Ni2As (Fm-3m)

Ni2As was derived from Rh2As (Fm-3m) by replacing Rh by Ni.

How was it computed?
r2SCAN: meta-GGA DFT (our DFT code), gave the structure
HSE06: hybrid DFT (our DFT code), relaxed for itself

Computing times, on virtual CPUs of a shared Intel Xeon server
Method | k-points | One run
r2SCAN (our DFT code) | 12×12×12 | 43 s on 1 CPU
HSE06 (our DFT code) | 10×10×10 | 52 s on 4 CPUs
HSE12 (our DFT code) | 10×10×10 | 57 s on 4 CPUs
RPA@r2SCAN (VASP) | n/a | not given
PBEsol+DMFT (w2dynamics) | 20×20×20 | not given
One run is the wall time to compute the 3-atom cell from scratch, at fixed geometry with those k-points, plus any analysis of its bands, orbitals and charges, which differs between methods. The RPA's time for a cell covers about twenty starts of its program, on the primitive cell and several k-meshes, which count as one run. DMFT's k-points and times are for primitive cells, which can have fewer atoms, and one run covers its bands and all the iterations of its loop.

The properties listed below are for a state with no moment on Ni. The plasma energy is the unscreened one, from the bands' slopes on the Fermi surface, which was sampled on a fine grid of its own, and not on the k-mesh. It is not the plasmon's energy, which is shifted by transitions between bands. Among metals that have been measured, Drude fits to optical data mostly come within 10% of such values for simple and noble metals. They are up to about 40% lower for transition metals and their compounds, and lower still for strongly correlated ones. The product ρλ of resistivity and mean free path follows from the Fermi surface alone, which was sampled on a fine grid of its own, and not on the k-mesh. It assumes one mean free path λ for all electrons, and gives neither ρ nor λ by itself. The smaller it is, the less resistivity a thin film's or wire's surfaces add. As a guide to real films it is rough: among metals that have been measured, fits to resistivity against thickness match it for some, and are larger for most, at times tenfold. HSE06 tends to make a metal's bands too wide and its moments too large, so a GGA is often nearer to measurement.

Where are the atoms?
Cubic, Fm-3m (No. 225), with a = 5.420 Å
As 4a (0, 0, 0)
Ni 8c (1/4, 1/4, 1/4)

What does the calculation predict?
Method | Formation energy (eV/atom) | Volume per atom (Å³) | Drude plasma energy (mean over directions), in eV | Resistivity times mean free path, ρλ (mean over directions), in 10⁻¹⁶ Ω m²
r2SCAN | −0.214 | 13.27 | 6.30 | 6.40
HSE06 | −0.210 | 13.13 | n/a | n/a

It has no band gap in r2SCAN, and the states at the Fermi level are mainly Ni d. It has none in HSE06 or HSE12 either. GAM in the program VASP disagrees on the formation energy, giving −0.004 eV/atom. Dynamical mean-field theory (PBEsol+DMFT in w2dynamics; U = 8.5 eV and J = 0.93 eV on Ni d; a static U of 2 eV on As p) describes the paramagnet at 600 K. Such results depend on U and J, and some true Mott insulators stay metals. The paramagnet is a Fermi liquid. It has a mass enhancement of 1.4 and no large unscreened d moment.

What is known of its stability?
At 0 K, r2SCAN finds no imaginary vibration at the zone centre, though HSE06 finds it unstable against strain. The RPA's numerical error is about 5 meV per atom in a crystal with a clear gap and 15 in one without, or at times three times that, so it doesn't resolve smaller differences. Its formation energies count from magnetic elements whose own energies can be 0.1 to 0.2 eV per atom off. In RPA@r2SCAN (VASP), at the r2SCAN geometry, this crystal's formation energy from the elements is −0.157 eV/atom.